Relaxed structures: MgO

A uniaxial stress strained MgO along [11-20]. Positive strain is tensile. The atoms and the rest of the lattice relaxed, so that the only stress is the imposed one.

MgO (P63mc), -0.8% uniaxial strain along [11-20], relaxed in PBEsol (VASP):
{"group": "Cmc2_1", "cell": {"a": 3.275, "b": 5.725, "c": 5.044}, "sites": [["Mg", "4a", 0, 0.3339, 0.5071], ["O", "4a", 0, 0.3342, 0.1126]]}

MgO (P63mc), +0.8% uniaxial strain along [11-20], relaxed in PBEsol (VASP):
{"group": "Cmc2_1", "cell": {"a": 3.328, "b": 5.716, "c": 4.975}, "sites": [["Mg", "4a", 0, 0.3328, 0.0104], ["O", "4a", 0, 0.3326, 0.6093]]}

MgO (P63mc), +1.6% uniaxial strain along [11-20], relaxed in PBEsol (VASP):
{"group": "Cmc2_1", "cell": {"a": 3.354, "b": 5.752, "c": 4.875}, "sites": [["Mg", "4a", 0, 0.3327, 0.0151], ["O", "4a", 0, 0.3325, 0.6046]]}

MgO (P63mc), +1.6% uniaxial strain along [11-20], other dimensions held, relaxed in PBEsol (VASP):
{"group": "Cmc2_1", "cell": {"a": 3.354, "b": 5.718, "c": 5.014}, "sites": [["Mg", "4a", 0, 0.3324, 0.0095], ["O", "4a", 0, 0.3319, 0.6102]]}
